Relaxed structures from a DFT study of Au on Ga's site in ZnInGaO4 (R3m)

They can include metastable forms and reference structures, such as a clean host or a free molecule. Learned potentials proposed many of the starting structures, and made any amorphous part.

A periodic cell (AuGa8In9O36Zn9, charge -2), relaxed in DD-RSH-CAM:
63
Lattice="-4.966 -8.6013 0 4.966 -8.6013 0 -1.6553 -4.7785 8.5883" pbc="T T T"
Zn 4.955 -8.588 0.004
Zn -0.022 -11.456 0.09
O -1.721 -12.451 0.548
O -0.015 -9.485 0.542
O 3.28 -9.504 0.536
O -1.66 -6.699 0.548
O 1.662 -6.698 0.548
O 0.024 -3.827 0.525
O -0.027 -15.271 0.555
O -3.311 -9.557 0.574
O -0.114 -11.403 2.349
Au 2.219 -12.777 2.421
O 3.569 -11.259 2.434
O 0.043 -5.756 2.433
O -0.011 -17.206 2.466
O -1.669 -14.336 2.524
Ga -1.635 -12.395 2.514
O -3.298 -11.456 2.532
Ga -0.015 -9.592 2.514
O -1.655 -8.623 2.531
O 1.642 -8.594 2.533
Ga -1.622 -6.729 2.516
Ga 1.657 -6.693 2.517
Ga 0.042 -3.828 2.499
Ga -0.077 -15.344 2.576
O 1.602 -14.7 2.582
Ga -3.322 -9.549 2.558
Ga 3.308 -9.48 2.57
O -4.97 -12.464 4.437
O -1.651 -18.114 4.539
O -3.342 -15.274 4.456
O -1.659 -12.422 4.468
O -0.006 -9.567 4.474
O -3.349 -9.53 4.501
O -1.592 -6.681 4.453
O -0.07 -15.351 4.558
O 1.627 -12.412 4.736
In -1.688 -14.331 5.535
In 1.643 -14.332 5.504
In -3.324 -11.463 5.465
In 3.291 -11.47 5.54
In -1.659 -8.598 5.484
In 1.634 -8.588 5.525
In -0.011 -5.726 5.545
In -0.015 -11.467 5.578
In -0.043 -17.177 5.888
O -4.973 -10.633 6.544
O -3.204 -7.571 6.544
O -1.817 -16.167 6.617
O -3.335 -13.353 6.572
O -0.075 -13.398 6.607
O -1.679 -10.507 6.582
O 1.632 -10.45 6.62
O -0.023 -7.64 6.574
O -1.614 -4.799 6.621
O -0.009 -17.181 8.323
Zn -0.002 -7.634 8.546
Zn -0.016 -19.121 8.551
Zn 1.672 -16.203 8.566
Zn -3.329 -13.376 8.551
Zn -0.016 -13.376 8.552
Zn -1.66 -10.513 8.578
Zn 1.648 -10.505 8.568

A periodic cell (AuGa8In9O36Zn9, charge +1, net moment 1 μB), relaxed in DD-RSH-CAM:
63
Lattice="-4.966 -8.6013 0 4.966 -8.6013 0 -1.6553 -4.7785 8.5883" pbc="T T T"
Zn 3.236 -11.525 0.024
Zn 4.93 -8.663 0.028
Zn -0.009 -5.713 0.043
Zn 1.582 -2.869 0.012
O 1.523 -12.494 0.274
O -0.059 -15.353 0.536
O -1.743 -12.457 0.534
O 0.038 -9.494 0.511
O -3.312 -9.558 0.58
O 3.277 -9.644 0.644
O -1.612 -6.714 0.551
O 1.65 -6.7 0.552
O -0.091 -3.798 0.679
O 1.68 -14.667 2.445
Au 1.009 -12.793 2.352
O -0.275 -11.275 2.404
O -0.017 -17.244 2.511
Ga -0.044 -15.372 2.522
O -1.679 -14.355 2.534
Ga -1.742 -12.426 2.506
O -3.347 -11.468 2.536
Ga -3.302 -9.558 2.543
Ga 0.003 -9.485 2.506
O -1.64 -8.606 2.528
O 1.655 -8.584 2.543
Ga -1.598 -6.739 2.525
Ga 1.658 -6.693 2.533
O 0.015 -5.759 2.527
Ga 3.287 -9.523 2.613
Ga 0.02 -3.869 2.62
O 3.304 -11.471 2.766
O 2.506 -11.916 3.872
O -1.613 -18.067 4.533
O -3.315 -15.287 4.482
O 0.036 -15.274 4.498
O -4.872 -12.456 4.529
O -1.597 -12.404 4.489
O 0.023 -9.557 4.502
O -3.294 -9.543 4.485
O -1.639 -6.678 4.508
In -1.643 -14.323 5.49
In -3.27 -11.463 5.54
In -1.639 -8.597 5.524
In 1.665 -8.578 5.537
In 0.012 -17.189 5.583
In 1.7 -14.459 5.619
In -0.078 -11.367 5.637
In 0.031 -5.737 5.563
In 3.435 -11.412 5.68
O 0.143 -13.305 6.489
O 1.667 -10.563 6.543
O -1.666 -16.19 6.571
O -3.268 -13.374 6.585
O -4.89 -10.513 6.611
O -1.676 -10.466 6.639
O -3.298 -7.687 6.636
O -0.014 -7.643 6.608
O -1.703 -4.767 6.572
Zn -1.79 -16.177 8.538
Zn -3.301 -13.384 8.561
Zn 0.032 -13.372 8.559
Zn -4.963 -10.649 8.585
Zn 1.642 -10.526 8.57
